Cs2LiLuCl6 (R-3m)

This crystal was built from Cs2LiScCl6 (R-3m) by replacing Sc by Lu.

r2SCAN: meta-GGA DFT (VASP), gave the structure
HSE06: hybrid DFT (VASP), at the r2SCAN geometry
LDA: plane-wave DFT (VASP), relaxed for itself
SevenNet-l3i5: machine-learned potential, relaxed for itself

Computing times, on virtual CPUs of a shared server
Method | k-points | One run
r2SCAN (VASP) | 4×4×4 | not given
r2SCAN (GPAW) | 4×4×4 | 30 min on 8 CPUs
LDA (VASP) | 4×4×4 | not given
mBJ (VASP) | 4×4×4 | not given
HSE06 (VASP) | 2×2×2 | not given
SevenNet-l3i5 | n/a | under 1 s on 1 CPU
One run is the wall time to compute the 20-atom cell from scratch, at fixed geometry with those k-points, plus any analysis of its bands, orbitals and charges, which differs between methods.

data_Cs2LiLuCl6
_symmetry_space_group_name_H-M 'R-3m'
_symmetry_Int_Tables_number 166
_cell_length_a 7.386
_cell_length_b 7.386
_cell_length_c 36.573
_cell_angle_alpha 90
_cell_angle_beta 90
_cell_angle_gamma 120
loop_
_atom_site_label
_atom_site_fract_x
_atom_site_fract_y
_atom_site_fract_z
Li1 0 0 0.4104
Cl1 0.0135 0.5067 0.1239
Cl2 0.1654 0.3308 0.0406
Lu1 0 0 0
Lu2 0 0 0.5
Cs1 0 0 0.1261
Cs2 0 0 0.289

Band gap (eV): r2SCAN gives 5.89, HSE06 gives 6.82, LDA gives 5.04
Formation energy (eV/atom): r2SCAN gives −2.430, LDA gives −2.333, SevenNet-l3i5 gives −2.175
Volume per atom (Å³): r2SCAN gives 28.80, LDA gives 25.92, SevenNet-l3i5 gives 30.10
Bulk modulus (GPa): SevenNet-l3i5 gives 17
Harmonic-mean electron mass (m_e): r2SCAN gives 1.432, LDA gives 1.126
Harmonic-mean hole mass (m_e): r2SCAN gives 1.86, LDA gives 1.71

In r2SCAN the gap is direct; the valence edge is mainly Cl p; the conduction edge is mainly Lu d. mBJ in the program VASP disagrees on the harmonic-mean hole mass, giving 2.44 m_e.

At 0 K, SevenNet-l3i5 finds no imaginary vibration in a supercell of 80 atoms.